Relaxed structures: Ge8S3Se4Te

In Ge8S3Se4Te, one Ge atom in 24 (site 5 of 8) was replaced by Li or Cu. All runs used one cell of 48 atoms, in which the atoms and the lattice relaxed.

Ge8S3Se4Te (Cm), relaxed in PBEsol (our DFT code):
{"group": "Cm", "cell": {"a": 6.756, "b": 3.89, "c": 26.122, "beta": 94.76}, "sites": [["Ge", "2a", 0.123, 0, 0.3743], ["Ge", "2a", 0.1242, 0.5, 0.8766], ["Ge", "2a", 0.243, 0, 0.7343], ["Ge", "2a", 0.2469, 0.5, 0.2469], ["Ge", "2a", 0.3703, 0, 0.1199], ["Ge", "2a", 0.3713, 0.5, 0.6184], ["Ge", "2a", 0.4948, 0, 0.4911], ["Ge", "2a", 0.4992, 0.5, 0.0037], ["S", "2a", 0.0643, 0.5, 0.6858], ["S", "2a", 0.1923, 0.5, 0.0709], ["S", "2a", 0.3165, 0.5, 0.4421], ["Se", "2a", 0.0658, 0, 0.1918], ["Se", "2a", 0.1899, 0, 0.5634], ["Se", "2a", 0.3178, 0, 0.9487], ["Se", "2a", 0.4418, 0, 0.3193], ["Te", "2a", 0.4389, 0.5, 0.8128]]}

Ge8S3Se4Te (Cm), relaxed in BEEF-vdW (VASP) (doubtful: it relaxed to a cell whose proportions differ from the given one's by over 8%):
{"group": "Cm", "cell": {"a": 6.842, "b": 3.95, "c": 29.757, "beta": 94.37}, "sites": [["Ge", "2a", 0.1231, 0, 0.3694], ["Ge", "2a", 0.1234, 0.5, 0.8703], ["Ge", "2a", 0.2438, 0, 0.7314], ["Ge", "2a", 0.2474, 0.5, 0.2423], ["Ge", "2a", 0.3712, 0.5, 0.6139], ["Ge", "2a", 0.3719, 0, 0.1161], ["Ge", "2a", 0.4957, 0, 0.4875], ["Ge", "2a", 0.4996, 0.5, 0.9984], ["S", "2a", 0.0639, 0.5, 0.6916], ["S", "2a", 0.1919, 0.5, 0.0759], ["S", "2a", 0.3157, 0.5, 0.4472], ["Se", "2a", 0.0655, 0, 0.1963], ["Se", "2a", 0.1893, 0, 0.5678], ["Se", "2a", 0.3176, 0, 0.9523], ["Se", "2a", 0.4411, 0, 0.3232], ["Te", "2a", 0.4388, 0.5, 0.8164]]}

Ge8S3Se4Te (Cm), relaxed in N12 (VASP):
{"group": "Cm", "cell": {"a": 6.695, "b": 3.864, "c": 27.865, "beta": 94.55}, "sites": [["Ge", "2a", 0.1234, 0, 0.3707], ["Ge", "2a", 0.124, 0.5, 0.8717], ["Ge", "2a", 0.2442, 0, 0.7324], ["Ge", "2a", 0.2474, 0.5, 0.2435], ["Ge", "2a", 0.3719, 0.5, 0.6154], ["Ge", "2a", 0.372, 0, 0.1172], ["Ge", "2a", 0.4961, 0, 0.4886], ["Ge", "2a", 0.4999, 0.5, 0.9999], ["S", "2a", 0.0638, 0.5, 0.6905], ["S", "2a", 0.1914, 0.5, 0.0747], ["S", "2a", 0.3155, 0.5, 0.4461], ["Se", "2a", 0.0649, 0, 0.1949], ["Se", "2a", 0.1893, 0, 0.5667], ["Se", "2a", 0.3171, 0, 0.9512], ["Se", "2a", 0.4407, 0, 0.322], ["Te", "2a", 0.4385, 0.5, 0.8146]]}

Ge8S3Se4Te (Cm), relaxed in r2SCAN (our DFT code) (doubtful: it relaxed to a cell whose proportions differ from the given one's by over 8%):
{"group": "Cm", "cell": {"a": 6.737, "b": 3.889, "c": 28.615, "beta": 94.49}, "sites": [["Ge", "2a", 0.1233, 0.5, 0.8701], ["Ge", "2a", 0.1233, 0, 0.3701], ["Ge", "2a", 0.2439, 0, 0.7319], ["Ge", "2a", 0.2475, 0.5, 0.2429], ["Ge", "2a", 0.3715, 0.5, 0.6146], ["Ge", "2a", 0.3722, 0, 0.1171], ["Ge", "2a", 0.4961, 0, 0.4883], ["Ge", "2a", 0.4997, 0.5, 0.9993], ["S", "2a", 0.0636, 0.5, 0.6909], ["S", "2a", 0.1919, 0.5, 0.0754], ["S", "2a", 0.3157, 0.5, 0.4466], ["Se", "2a", 0.0653, 0, 0.1957], ["Se", "2a", 0.1892, 0, 0.5673], ["Se", "2a", 0.3174, 0, 0.9521], ["Se", "2a", 0.4411, 0, 0.3227], ["Te", "2a", 0.4382, 0.5, 0.8148]]}

Ge8S3Se4Te (Cm), relaxed in HSE06 (our DFT code):
{"group": "Cm", "cell": {"a": 6.745, "b": 3.902, "c": 28.018, "beta": 94.8}, "sites": [["Ge", "2a", 0.0028, 0.5, 0.5113], ["Ge", "2a", 0.1263, 0.5, 0.8827], ["Ge", "2a", 0.1275, 0, 0.3846], ["Ge", "2a", 0.2516, 0, 0.7565], ["Ge", "2a", 0.2544, 0.5, 0.2674], ["Ge", "2a", 0.3747, 0, 0.1281], ["Ge", "2a", 0.3761, 0.5, 0.6294], ["Ge", "2a", 0.4991, 0.5, 0.0001], ["S", "2a", 0.186, 0, 0.5542], ["S", "2a", 0.3096, 0, 0.9256], ["S", "2a", 0.4374, 0, 0.3097], ["Se", "2a", 0.0607, 0.5, 0.6781], ["Se", "2a", 0.1838, 0.5, 0.0489], ["Se", "2a", 0.3121, 0.5, 0.4333], ["Se", "2a", 0.4363, 0.5, 0.8051], ["Te", "2a", 0.0618, 0, 0.185]]}

Li substituting for Ge (site 5 of 8) in Ge8S3Se4Te (Cm), 1 in 24, relaxed in PBEsol (our DFT code):
48
Lattice="-5.8164 3.351 -0.0006 -5.8225 -3.3617 -0.0013 1.9454 1.1232 25.9598" pbc="T T T"
Ge -7.761 -0.008 0.139
Ge -3.881 -0.005 0.14
Ge -0.003 -0.002 0.142
S -3.876 -2.238 1.84
S -5.82 1.12 1.845
S -1.934 1.112 1.845
Ge -5.824 -1.127 3.158
Ge -1.944 -1.122 3.17
Ge -3.882 2.232 3.158
Se -7.756 -0.004 4.975
Se -3.875 -0.002 4.975
Se -0.004 -0.002 4.976
Ge -3.875 -2.237 6.463
Ge -5.834 1.115 6.459
Ge -1.945 1.102 6.459
Se -1.941 -1.121 8.233
Se -5.82 -1.126 8.282
Se -3.879 2.235 8.283
Ge -7.766 -0.007 9.759
Ge -3.883 -0.009 9.76
Ge -0.012 -0.007 9.761
S -3.933 -2.271 11.438
S -5.766 1.087 11.447
S -1.935 1.176 11.447
Li -1.948 -1.124 12.617
Ge -5.825 -1.127 12.698
Ge -3.882 2.232 12.698
Se -7.748 0.011 14.592
Se -3.858 -0.003 14.593
Se 0 0 14.6
Ge -3.885 -2.243 16.006
Ge -5.801 1.105 16.004
Ge -1.937 1.136 16.004
S -5.807 -1.115 17.78
S -1.936 -1.118 17.808
S -3.863 2.241 17.781
Ge -7.755 -0.003 19.045
Ge -3.873 -0.002 19.046
Ge 0.005 0.003 19.048
Te -3.873 -2.236 21.105
Te -5.81 1.118 21.11
Te -1.93 1.122 21.11
Ge -5.816 -1.121 22.779
Ge -1.939 -1.119 22.773
Ge -3.872 2.236 22.779
Se -7.75 -0.001 24.64
Se -3.87 0.001 24.641
Se 0.005 0.003 24.644

Li substituting for Ge (site 5 of 8) in Ge8S3Se4Te (Cm), 1 in 24, relaxed in N12 (VASP):
48
Lattice="-5.7742 3.3257 0.0002 -5.7811 -3.3377 0.0005 1.9255 1.1117 27.7013" pbc="T T T"
Ge -7.706 -0.008 0.102
Ge -3.853 -0.006 0.102
Ge -0.004 -0.002 0.1
S -3.852 -2.224 2.111
S -5.775 1.103 2.111
S -1.925 1.11 2.111
Ge -5.782 -1.118 3.317
Ge -1.931 -1.115 3.332
Ge -3.852 2.215 3.317
Se -7.702 -0.004 5.398
Se -3.847 -0.004 5.397
Se -0.003 -0.002 5.401
Ge -3.838 -2.216 6.783
Ge -5.795 1.112 6.781
Ge -1.928 1.089 6.781
Se -1.928 -1.113 8.796
Se -5.778 -1.118 8.875
Se -3.85 2.219 8.875
Ge -7.706 0.002 10.246
Ge -3.844 -0.011 10.246
Ge -0.018 -0.01 10.241
S -3.938 -2.274 12.22
S -5.686 1.052 12.224
S -1.925 1.213 12.224
Li -1.928 -1.113 13.108
Ge -5.776 -1.119 13.367
Ge -3.85 2.221 13.367
Se -7.7 0.017 15.648
Se -3.828 -0.013 15.648
Se -0.016 -0.009 15.652
Ge -3.856 -2.226 16.986
Ge -5.766 1.1 16.982
Ge -1.923 1.119 16.982
S -5.778 -1.116 19.167
S -1.928 -1.113 19.173
S -3.849 2.217 19.167
Ge -7.705 -0.009 20.322
Ge -3.853 -0.005 20.322
Ge 0.002 0.001 20.322
Te -3.859 -2.228 22.652
Te -5.78 1.102 22.656
Te -1.928 1.107 22.656
Ge -5.785 -1.121 24.24
Ge -1.935 -1.117 24.238
Ge -3.856 2.214 24.239
Se -7.704 -0.009 26.437
Se -3.853 -0.004 26.437
Se -0.001 -0.001 26.434

Li substituting for Ge (site 5 of 8) in Ge8S3Se4Te (Cm), 1 in 24, relaxed in r2SCAN (our DFT code) (doubtful: it relaxed to a cell whose proportions differ from the given one's by over 8%):
48
Lattice="-5.7744 3.3335 -0.0011 -5.7747 -3.334 -0.0022 1.9319 1.1154 29.4021" pbc="T T T"
Ge -7.697 0.001 0.092
Ge -3.847 0.002 0.093
Ge 0.003 0.002 0.095
S -3.845 -2.22 2.3
S -5.765 1.115 2.299
S -1.917 1.117 2.3
Ge -5.769 -1.108 3.506
Ge -1.918 -1.107 3.518
Ge -3.844 2.226 3.507
Se -7.693 0.011 5.774
Se -3.837 0 5.776
Se 0 0 5.775
Ge -3.824 -2.208 7.153
Ge -5.789 1.126 7.15
Ge -1.919 1.091 7.152
Se -1.92 -1.108 9.341
Se -5.769 -1.108 9.5
Se -3.844 2.226 9.501
Ge -7.695 0.037 10.835
Ge -3.815 -0.015 10.836
Ge -0.024 -0.014 10.838
S -3.978 -2.297 12.965
S -5.64 1.037 12.966
S -1.921 1.265 12.968
Li -1.922 -1.109 13.731
Ge -5.772 -1.109 14.14
Ge -3.846 2.224 14.141
Se -7.698 0.021 16.619
Se -3.831 -0.01 16.62
Se -0.016 -0.009 16.622
Ge -3.853 -2.225 17.967
Ge -5.769 1.109 17.967
Ge -1.924 1.117 17.968
S -5.775 -1.112 20.398
S -1.925 -1.111 20.379
S -3.85 2.222 20.399
Ge -7.7 0.001 21.559
Ge -3.849 -0.002 21.56
Ge -0.003 -0.002 21.562
Te -3.852 -2.224 24.08
Te -5.776 1.11 24.079
Te -1.927 1.11 24.08
Ge -5.779 -1.113 25.654
Ge -1.928 -1.113 25.655
Ge -3.853 2.22 25.655
Se -7.688 0.006 28.134
Se -3.838 0.006 28.135
Se 0.012 0.007 28.137

Li substituting for Ge (site 5 of 8) in Ge8S3Se4Te (Cm), 1 in 24, relaxed in HSE06 (our DFT code) (doubtful: it relaxed to a cell whose proportions differ from the given one's by over 8%):
48
Lattice="-5.7974 3.368 -0.0014 -5.7793 -3.3367 -0.0027 1.9355 1.1174 28.135" pbc="T T T"
Ge -7.711 0.025 0.124
Ge -3.852 0.014 0.126
Ge 0.005 0.003 0.127
S -3.855 -2.226 2.159
S -5.789 1.133 2.158
S -1.932 1.125 2.159
Ge -5.773 -1.097 3.391
Ge -1.912 -1.104 3.408
Ge -3.855 2.254 3.392
Se -7.717 0.03 5.489
Se -3.851 0.007 5.49
Se -0.006 -0.003 5.486
Ge -3.819 -2.205 6.897
Ge -1.921 1.104 6.895
Ge -5.802 1.152 6.894
Se -1.927 -1.112 8.891
Se -5.784 -1.101 8.997
Se -3.863 2.246 8.998
Ge -7.711 0.046 10.378
Ge -3.834 0.004 10.38
Ge 0.001 0 10.392
S -3.964 -2.288 12.348
S -5.687 1.072 12.362
S -1.933 1.244 12.364
Li -1.925 -1.112 13.22
Ge -5.783 -1.099 13.544
Ge -3.862 2.246 13.545
Se -7.724 0.044 15.875
Se -3.842 -0.007 15.877
Se -0.021 -0.012 15.881
Ge -3.864 -2.231 17.216
Ge -5.787 1.129 17.217
Ge -1.934 1.128 17.219
S -5.787 -1.103 19.472
S -1.924 -1.111 19.468
S -3.867 2.244 19.474
Ge -7.714 0.022 20.636
Ge -3.856 0.013 20.638
Ge 0.002 0.001 20.64
Te -3.844 -2.22 23.058
Te -5.783 1.138 23.056
Te -1.924 1.127 23.057
Ge -5.772 -1.093 24.634
Ge -1.914 -1.105 24.635
Ge -3.851 2.253 24.635
Se -7.71 0.026 26.882
Se -3.851 0.014 26.884
Se 0.008 0.004 26.885

Cu substituting for Ge (site 5 of 8) in Ge8S3Se4Te (Cm), 1 in 24, relaxed in PBEsol (our DFT code):
48
Lattice="-5.8031 3.3416 -0.0004 -5.8108 -3.3549 -0.0008 1.9399 1.12 26.1871" pbc="T T T"
Ge -7.744 -0.01 0.135
Ge -3.873 -0.005 0.135
Ge -0.001 -0.001 0.137
S -3.87 -2.234 1.882
S -5.808 1.115 1.884
S -1.931 1.109 1.884
Ge -5.811 -1.127 3.178
Ge -1.94 -1.12 3.181
Ge -3.874 2.227 3.179
Se -7.742 -0.008 5.038
Se -3.87 -0.004 5.038
Se -0.003 -0.002 5.037
Ge -3.884 -2.242 6.502
Ge -5.807 1.102 6.498
Ge -1.942 1.117 6.499
Se -5.809 -1.124 8.353
Se -1.939 -1.12 8.352
Se -3.87 2.227 8.354
Ge -7.751 -0.01 9.829
Ge -3.876 -0.011 9.829
Ge -0.015 -0.009 9.83
S -3.882 -2.241 11.608
S -5.797 1.11 11.616
S -1.93 1.121 11.617
Cu -1.944 -1.122 11.968
Ge -5.812 -1.126 12.869
Ge -3.873 2.226 12.87
Se -7.732 -0.013 14.756
Se -3.87 0.007 14.756
Se 0.018 0.011 14.763
Ge -5.773 1.092 16.149
Ge -1.933 1.151 16.149
Ge -3.893 -2.248 16.152
S -5.796 -1.115 17.968
S -1.933 -1.116 18.022
S -3.856 2.235 17.968
Ge -7.739 0 19.221
Ge -3.862 -0.006 19.222
Ge 0 0 19.223
Te -3.866 -2.232 21.318
Te -5.797 1.114 21.323
Te -1.926 1.119 21.323
Ge -5.804 -1.12 22.975
Ge -1.935 -1.117 22.969
Ge -3.864 2.23 22.976
Se -7.736 -0.004 24.881
Se -3.864 -0.001 24.882
Se 0.003 0.002 24.886

Cu substituting for Ge (site 5 of 8) in Ge8S3Se4Te (Cm), 1 in 24, relaxed in N12 (VASP) (doubtful: it relaxed to a cell whose proportions differ from the given one's by over 8%):
48
Lattice="-5.7476 3.336 0.0038 -5.7324 -3.3096 0.0076 1.885 1.0883 28.2218" pbc="T T T"
Ge -7.659 0.014 0.117
Ge -3.832 0.005 0.113
Ge -0.008 -0.005 0.111
S -3.839 -2.216 2.175
S -5.759 1.114 2.175
S -1.93 1.101 2.171
Ge -5.746 -1.103 3.384
Ge -1.917 -1.107 3.385
Ge -3.843 2.221 3.38
Se -7.662 0.012 5.512
Se -3.836 0.004 5.508
Se -0.009 -0.005 5.499
Ge -3.821 -2.206 6.89
Ge -5.748 1.121 6.886
Ge -1.918 1.107 6.883
Se -5.74 -1.095 9.025
Se -1.918 -1.107 8.986
Se -3.833 2.222 9.021
Ge -7.652 0.036 10.41
Ge -3.81 0 10.406
Ge -0.008 -0.004 10.401
S -3.865 -2.232 12.471
S -5.7 1.093 12.495
S -1.918 1.163 12.491
Cu -1.902 -1.098 12.713
Ge -5.727 -1.094 13.646
Ge -3.826 2.233 13.642
Se -7.676 -0.002 15.994
Se -3.855 -0.001 15.991
Se -0.013 -0.008 15.998
Ge -3.844 -2.219 17.332
Ge -5.751 1.105 17.323
Ge -1.934 1.113 17.319
S -5.767 -1.109 19.577
S -1.934 -1.116 19.605
S -3.859 2.206 19.573
Ge -7.676 0.001 20.74
Ge -3.852 -0.002 20.736
Ge -0.021 -0.012 20.734
Te -3.84 -2.217 23.127
Te -5.762 1.11 23.125
Te -1.935 1.1 23.121
Ge -5.747 -1.1 24.71
Ge -1.92 -1.108 24.708
Ge -3.842 2.218 24.706
Se -7.695 -0.006 26.976
Se -3.868 -0.015 26.972
Se -0.042 -0.024 26.966

Cu substituting for Ge (site 5 of 8) in Ge8S3Se4Te (Cm), 1 in 24, relaxed in HSE06 (our DFT code) (doubtful: it relaxed to a cell whose proportions differ from the given one's by over 8%):
48
Lattice="-5.7551 3.3305 -0.0028 -5.7483 -3.3188 -0.0057 1.9352 1.1173 29.2806" pbc="T T T"
Ge -7.669 0.008 0.136
Ge -3.835 0.004 0.139
Ge 0 0 0.142
S -3.833 -2.213 2.263
S -5.751 1.114 2.263
S -1.917 1.112 2.266
Ge -5.751 -1.103 3.488
Ge -1.915 -1.106 3.501
Ge -3.837 2.22 3.491
Se -7.668 0.014 5.68
Se -3.828 0.002 5.683
Se -0.003 -0.002 5.686
Ge -3.816 -2.203 7.082
Ge -5.764 1.121 7.076
Ge -1.918 1.097 7.079
Se -1.916 -1.106 9.212
Se -5.747 -1.103 9.302
Se -3.836 2.224 9.305
Ge -7.669 0.029 10.683
Ge -3.816 -0.007 10.685
Ge -0.012 -0.007 10.687
S -3.911 -2.258 12.804
S -5.664 1.069 12.82
S -1.913 1.21 12.823
Cu -1.91 -1.103 13.098
Ge -5.745 -1.099 14.018
Ge -3.831 2.224 14.02
Se -7.652 0.014 16.606
Se -3.82 0.015 16.609
Se 0.019 0.011 16.616
Ge -3.821 -2.206 17.955
Ge -5.734 1.12 17.957
Ge -1.904 1.123 17.96
S -5.731 -1.094 20.413
S -1.898 -1.096 20.423
S -3.82 2.233 20.416
Ge -7.652 0.018 21.589
Ge -3.818 0.014 21.592
Ge 0.016 0.01 21.596
Te -3.813 -2.201 24.098
Te -5.734 1.125 24.099
Te -1.899 1.121 24.102
Ge -5.732 -1.092 25.681
Ge -1.898 -1.096 25.683
Ge -3.818 2.232 25.684
Se -7.649 0.02 28.039
Se -3.814 0.015 28.042
Se 0.02 0.011 28.046
